Relaxed structures: K2HgAs

Biaxial strain was applied to K2HgAs in the (10-10) plane. Positive strain is tensile. Indices refer to the conventional cell of the ordered crystal (P63/mmc). The atoms and the rest of the lattice relaxed, so that the only stress is the imposed one.

K2HgAs (P63/mmc), -1% biaxial strain in the (10-10) plane, relaxed in PBEsol (GPAW):
{"group": "Cmcm", "cell": {"a": 5.128, "b": 9.1, "c": 10.406}, "sites": [["As", "4c", 0, 0.3305, 0.25], ["Hg", "4c", 0, 0.0045, 0.75], ["K", "8f", 0, 0.336, 0.5844]]}

K2HgAs (P63/mmc), +1% biaxial strain in the (10-10) plane, relaxed in PBEsol (GPAW):
{"group": "Cmcm", "cell": {"a": 5.232, "b": 8.886, "c": 10.616}, "sites": [["As", "4c", 0, 0.3356, 0.25], ["Hg", "4c", 0, 0.0035, 0.25], ["K", "8f", 0, 0.3311, 0.5858]]}

K2HgAs (P63/mmc), +2% biaxial strain in the (10-10) plane, relaxed in PBEsol (GPAW):
{"group": "Cmcm", "cell": {"a": 5.283, "b": 8.811, "c": 10.722}, "sites": [["As", "4c", 0, 0.3383, 0.25], ["Hg", "4c", 0, 0.0068, 0.25], ["K", "8f", 0, 0.3289, 0.5867]]}

K2HgAs (P63/mmc), +2% biaxial strain in the (10-10) plane, other dimensions held, relaxed in PBEsol (GPAW):
{"group": "Cmcm", "cell": {"a": 5.283, "b": 8.972, "c": 10.722}, "sites": [["As", "4c", 0, 0.3352, 0.25], ["Hg", "4c", 0, 0.0038, 0.25], ["K", "8f", 0, 0.3311, 0.5875]]}
